Relaxed structures: Ti2ZrCN2

Films of Ti2ZrCN2 with (110) faces were cut to different thicknesses. Each has the bulk's composition, and bare surfaces. The in-plane lattice was held at the bulk's, and all atoms relaxed.

The (110) surface of Ti2ZrCN2 (I4mm), 6.5 Å film, relaxed in r2SCAN (VASP):
18
Lattice="4.397 0 0 -2.1985 6.6656 0 0 0 17.3658" pbc="T T F"
N 2.198 6.619 6.404
Zr 2.198 0.01 6.507
C 2.198 2.299 6.452
N 0 4.384 6.529
Ti 0 2.323 6.627
Ti 2.198 4.362 6.683
Zr 0 0.041 8.683
C 0 2.276 8.683
Ti 2.198 2.263 8.683
Ti 0 4.368 8.683
N 2.198 4.412 8.683
N 0 6.636 8.683
Ti 0 2.323 10.738
Ti 2.198 4.362 10.683
N 0 4.384 10.837
Zr 2.198 0.01 10.859
C 2.198 2.299 10.914
N 2.198 6.619 10.962

The (110) surface of Ti2ZrCN2 (I4mm), 6.5 Å film, relaxed in PBEsol (GPAW):
18
Lattice="4.3623 0 0 -2.1812 6.6025 0 0 0 17.3658" pbc="T T F"
N 2.181 6.575 6.413
Zr 2.181 0 6.532
C 2.181 2.275 6.48
N 0 4.339 6.533
Ti 0 2.284 6.639
Ti 2.181 4.336 6.693
Zr 0 0.025 8.683
Ti 2.181 2.236 8.683
C 0 2.254 8.683
Ti 0 4.345 8.683
N 2.181 4.364 8.683
N 0 6.579 8.683
Ti 0 2.284 10.727
Ti 2.181 4.336 10.673
Zr 2.181 0 10.834
N 0 4.339 10.833
C 2.181 2.275 10.886
N 2.181 6.575 10.953
